Trigonal BaCaAu2Zn2 from first principles

BaCaAu2Zn2 was modelled from BaCaAg2Zn2 (P-3m1) by replacing Ag by Au.

How was it computed?
The geometry is from r2SCAN (our DFT code, 500 eV cutoff) under symmetry constraints. Values from the hybrid HSE06 (our DFT code), PBEsol (our DFT code) and the machine-learned potential PET-MAD-S 1.6 follow a separate relaxation.

Computing times, on virtual CPUs of a shared AMD EPYC server
Method | k-points | One run
r2SCAN (our DFT code) | 9×9×5 | 49 s on 1 CPU
r2SCAN (GPAW) | 9×9×5 | not given
PBEsol (our DFT code) | 9×9×5 | 32 s on 1 CPU
r2SCAN+SOC (our DFT code) | 9×9×5 | 90 s on 1 CPU
MS-B86bl (VASP) | 9×9×5 | not given
HSE06 (our DFT code) | 7×7×4 | 37 s on 4 CPUs
PET-MAD-S 1.6 | n/a | under 1 s on 1 CPU
One run is the wall time to compute the 6-atom cell from scratch, at fixed geometry with those k-points, plus any analysis of its bands, orbitals and charges, which differs between methods.

HSE06 tends to make a metal's bands too wide and its moments too large, so a GGA is often nearer to measurement. The density of states is a broadened average over interpolated bands, and can be 20% or more from the value at the Fermi level itself.

Where are the atoms?
data_BaCaAu2Zn2
_symmetry_space_group_name_H-M 'P-3m1'
_symmetry_Int_Tables_number 164
_cell_length_a 4.581
_cell_length_b 4.581
_cell_length_c 8.138
_cell_angle_alpha 90
_cell_angle_beta 90
_cell_angle_gamma 120
loop_
_atom_site_label
_atom_site_fract_x
_atom_site_fract_y
_atom_site_fract_z
Ca1 0 0 0.5
Zn1 0.6667 0.3333 0.2968
Au1 0.3333 0.6667 0.2943
Ba1 0 0 0

What does the calculation predict?
Property | r2SCAN | HSE06 | PBEsol | PET-MAD-S 1.6
Formation energy (eV/atom) | −0.622 | −0.559 | −0.554 | −0.620
Volume per atom (Å³) | 24.65 | 25.30 | 23.67 | 24.63
Bulk modulus (GPa) | n/a | 43 | 52 | 46
Density of states at E_F (states/eV per atom) | 0.57 | 0.49 | 0.60 | n/a
Shear modulus (GPa) | n/a | n/a | 15 | 16
Debye temperature from elasticity (K) | n/a | n/a | 158 | 165

It has no band gap in r2SCAN. It has none in HSE06 either.

What is known of its stability?
At 0 K, r2SCAN finds no imaginary vibration at the zone centre, though PET-MAD-S 1.6 finds a vibration that is very soft or unstable.